Relaxed structures: CrPt3

The amount of Ge in CrPt3 was varied, by putting it in place of one Pt atom in cells of 32, 16 and 8 atoms. In each cell the atoms and the lattice relaxed.

CrPt3 (Pm-3m), spin-polarized, relaxed in AM05 (VASP):
{"group": "Pm-3m", "cell": {"a": 3.851}, "sites": [["Cr", "1a", 0, 0, 0], ["Pt", "3c", 0, 0.5, 0.5]]}

Ge substituting for Pt in CrPt3 (Pm-3m), 4.17% Ge, spin-polarized, relaxed in PBEsol (our DFT code):
{"group": "P4/mmm", "cell": {"a": 7.756, "c": 7.677}, "sites": [["Cr", "4j", 0.2557, 0.2557, 0], ["Cr", "4k", 0.2488, 0.2488, 0.5], ["Ge", "1a", 0, 0, 0], ["Pt", "1b", 0, 0, 0.5], ["Pt", "1c", 0.5, 0.5, 0], ["Pt", "1d", 0.5, 0.5, 0.5], ["Pt", "2e", 0, 0.5, 0.5], ["Pt", "2f", 0, 0.5, 0], ["Pt", "8s", 0, 0.2478, 0.2429], ["Pt", "8t", 0.2492, 0.5, 0.2511]]}

Ge substituting for Pt in CrPt3 (Pm-3m), 4.17% Ge, spin-polarized, relaxed in HSE06 (our DFT code):
{"group": "P4/mmm", "cell": {"a": 7.844, "c": 7.716}, "sites": [["Cr", "4j", 0.2552, 0.2552, 0], ["Cr", "4k", 0.2486, 0.2486, 0.5], ["Ge", "1a", 0, 0, 0], ["Pt", "1b", 0, 0, 0.5], ["Pt", "1c", 0.5, 0.5, 0], ["Pt", "1d", 0.5, 0.5, 0.5], ["Pt", "2e", 0, 0.5, 0.5], ["Pt", "2f", 0, 0.5, 0], ["Pt", "8s", 0, 0.2468, 0.2381], ["Pt", "8t", 0.2485, 0.5, 0.2477]]}

Ge substituting for Pt in CrPt3 (Pm-3m), 4.17% Ge, spin-polarized, relaxed in HSEsol (our DFT code):
{"group": "P4/mmm", "cell": {"a": 7.77, "c": 7.657}, "sites": [["Cr", "4j", 0.2549, 0.2549, 0], ["Cr", "4k", 0.2488, 0.2488, 0.5], ["Ge", "1a", 0, 0, 0], ["Pt", "1b", 0, 0, 0.5], ["Pt", "1c", 0.5, 0.5, 0], ["Pt", "1d", 0.5, 0.5, 0.5], ["Pt", "2e", 0, 0.5, 0.5], ["Pt", "2f", 0, 0.5, 0], ["Pt", "8s", 0, 0.247, 0.2389], ["Pt", "8t", 0.2487, 0.5, 0.2478]]}

Ge substituting for Pt in CrPt3 (Pm-3m), 8.33% Ge, spin-polarized, relaxed in PBEsol (our DFT code):
{"group": "I4/mmm", "cell": {"a": 7.794, "c": 7.613}, "sites": [["Cr", "8h", 0.2427, 0.2427, 0.5], ["Ge", "2a", 0, 0, 0], ["Pt", "2b", 0, 0, 0.5], ["Pt", "4c", 0, 0.5, 0], ["Pt", "16n", 0, 0.2485, 0.2425]]}

Ge substituting for Pt in CrPt3 (Pm-3m), 8.33% Ge, spin-polarized, relaxed in HSE06 (our DFT code):
{"group": "I4/mmm", "cell": {"a": 7.906, "c": 7.595}, "sites": [["Cr", "8h", 0.2434, 0.2434, 0.5], ["Ge", "2a", 0, 0, 0], ["Pt", "2b", 0, 0, 0.5], ["Pt", "4c", 0, 0.5, 0], ["Pt", "16n", 0, 0.2481, 0.2415]]}

Ge substituting for Pt in CrPt3 (Pm-3m), 8.33% Ge, spin-polarized, relaxed in HSEsol (our DFT code):
{"group": "I4/mmm", "cell": {"a": 7.826, "c": 7.548}, "sites": [["Cr", "8h", 0.2437, 0.2437, 0.5], ["Ge", "2a", 0, 0, 0], ["Pt", "2b", 0, 0, 0.5], ["Pt", "4c", 0, 0.5, 0], ["Pt", "16n", 0, 0.2481, 0.2418]]}

Ge substituting for Pt in CrPt3 (Pm-3m), 16.7% Ge, spin-polarized, relaxed in PBEsol (our DFT code):
{"group": "I4/mmm", "cell": {"a": 5.501, "c": 7.677}, "sites": [["Cr", "4c", 0, 0.5, 0], ["Ge", "2b", 0, 0, 0.5], ["Pt", "2a", 0, 0, 0], ["Pt", "8f", 0.25, 0.25, 0.25]]}

Ge substituting for Pt in CrPt3 (Pm-3m), 16.7% Ge, spin-polarized, relaxed in AM05 (VASP):
{"group": "I4/mmm", "cell": {"a": 5.487, "c": 7.663}, "sites": [["Cr", "4c", 0, 0.5, 0], ["Ge", "2b", 0, 0, 0.5], ["Pt", "2a", 0, 0, 0], ["Pt", "8f", 0.25, 0.25, 0.25]]}

Ge substituting for Pt in CrPt3 (Pm-3m), 16.7% Ge, spin-polarized, relaxed in HSE06 (our DFT code):
{"group": "I4/mmm", "cell": {"a": 5.596, "c": 7.636}, "sites": [["Cr", "4c", 0, 0.5, 0], ["Ge", "2b", 0, 0, 0.5], ["Pt", "2a", 0, 0, 0], ["Pt", "8f", 0.25, 0.25, 0.25]]}

Ge substituting for Pt in CrPt3 (Pm-3m), 16.7% Ge, spin-polarized, relaxed in HSEsol (our DFT code):
{"group": "I4/mmm", "cell": {"a": 5.54, "c": 7.586}, "sites": [["Cr", "4c", 0, 0.5, 0], ["Ge", "2b", 0, 0, 0.5], ["Pt", "2a", 0, 0, 0], ["Pt", "8f", 0.25, 0.25, 0.25]]}

Ge substituting for Pt in CrPt3 (Pm-3m), 16.7% Ge, spin-polarized, relaxed in vdW-DF-cx (SIESTA):
{"group": "I4/mmm", "cell": {"a": 5.529, "c": 7.698}, "sites": [["Cr", "4c", 0, 0.5, 0], ["Ge", "2b", 0, 0, 0.5], ["Pt", "2a", 0, 0, 0], ["Pt", "8f", 0.25, 0.25, 0.25]]}
